Relaxed structures: RhNiAl2

Biaxial strain was applied to RhNiAl2 in the (001) plane. Positive strain is tensile. The atoms and the rest of the lattice relaxed, so that the only stress is the imposed one.

RhNiAl2 (P4/mmm), relaxed in RPBE (GPAW):
{"group": "P4/mmm", "cell": {"a": 2.991, "c": 5.903}, "sites": [["Al", "2h", 0.5, 0.5, 0.2606], ["Ni", "1b", 0, 0, 0.5], ["Rh", "1a", 0, 0, 0]]}

RhNiAl2 (P4/mmm), -1.2% biaxial strain in the (001) plane, relaxed in PBEsol (VASP):
{"group": "P4/mmm", "cell": {"a": 2.895, "c": 5.908}, "sites": [["Al", "2h", 0.5, 0.5, 0.2606], ["Ni", "1b", 0, 0, 0.5], ["Rh", "1a", 0, 0, 0]]}

RhNiAl2 (P4/mmm), -1.2% biaxial strain in the (001) plane, relaxed in RPBE (GPAW):
{"group": "P4/mmm", "cell": {"a": 2.955, "c": 6.007}, "sites": [["Al", "2h", 0.5, 0.5, 0.2604], ["Ni", "1b", 0, 0, 0.5], ["Rh", "1a", 0, 0, 0]]}

RhNiAl2 (P4/mmm), -2.4% biaxial strain in the (001) plane, relaxed in PBEsol (VASP):
{"group": "P4/mmm", "cell": {"a": 2.86, "c": 6.021}, "sites": [["Al", "2h", 0.5, 0.5, 0.2601], ["Ni", "1b", 0, 0, 0.5], ["Rh", "1a", 0, 0, 0]]}

RhNiAl2 (P4/mmm), -2.4% biaxial strain in the (001) plane, relaxed in RPBE (GPAW):
{"group": "P4/mmm", "cell": {"a": 2.919, "c": 6.119}, "sites": [["Al", "2h", 0.5, 0.5, 0.26], ["Ni", "1b", 0, 0, 0.5], ["Rh", "1a", 0, 0, 0]]}

RhNiAl2 (P4/mmm), -3.6% biaxial strain in the (001) plane, relaxed in PBEsol (VASP):
{"group": "P4/mmm", "cell": {"a": 2.825, "c": 6.144}, "sites": [["Al", "2h", 0.5, 0.5, 0.2594], ["Ni", "1b", 0, 0, 0.5], ["Rh", "1a", 0, 0, 0]]}

RhNiAl2 (P4/mmm), -3.6% biaxial strain in the (001) plane, relaxed in RPBE (GPAW):
{"group": "P4/mmm", "cell": {"a": 2.883, "c": 6.242}, "sites": [["Al", "2h", 0.5, 0.5, 0.2595], ["Ni", "1b", 0, 0, 0.5], ["Rh", "1a", 0, 0, 0]]}

RhNiAl2 (P4/mmm), -3.6% biaxial strain in the (001) plane, relaxed in r2SCAN (VASP):
{"group": "P4/mmm", "cell": {"a": 2.835, "c": 6.126}, "sites": [["Al", "2h", 0.5, 0.5, 0.2602], ["Ni", "1b", 0, 0, 0.5], ["Rh", "1a", 0, 0, 0]]}

RhNiAl2 (P4/mmm), -3.6% biaxial strain in the (001) plane, relaxed in PBE (CP2K):
{"group": "P4/mmm", "cell": {"a": 2.861, "c": 6.188}, "sites": [["Al", "2h", 0.5, 0.5, 0.2595], ["Ni", "1b", 0, 0, 0.5], ["Rh", "1a", 0, 0, 0]]}

RhNiAl2 (P4/mmm), -3.6% biaxial strain in the (001) plane, other dimensions held, relaxed in PBEsol (VASP):
{"group": "P4/mmm", "cell": {"a": 2.825, "c": 5.811}, "sites": [["Al", "2h", 0.5, 0.5, 0.262], ["Ni", "1b", 0, 0, 0.5], ["Rh", "1a", 0, 0, 0]]}

RhNiAl2 (P4/mmm), -3.6% biaxial strain in the (001) plane, other dimensions held, relaxed in RPBE (GPAW):
{"group": "P4/mmm", "cell": {"a": 2.883, "c": 5.904}, "sites": [["Al", "2h", 0.5, 0.5, 0.2617], ["Ni", "1b", 0, 0, 0.5], ["Rh", "1a", 0, 0, 0]]}
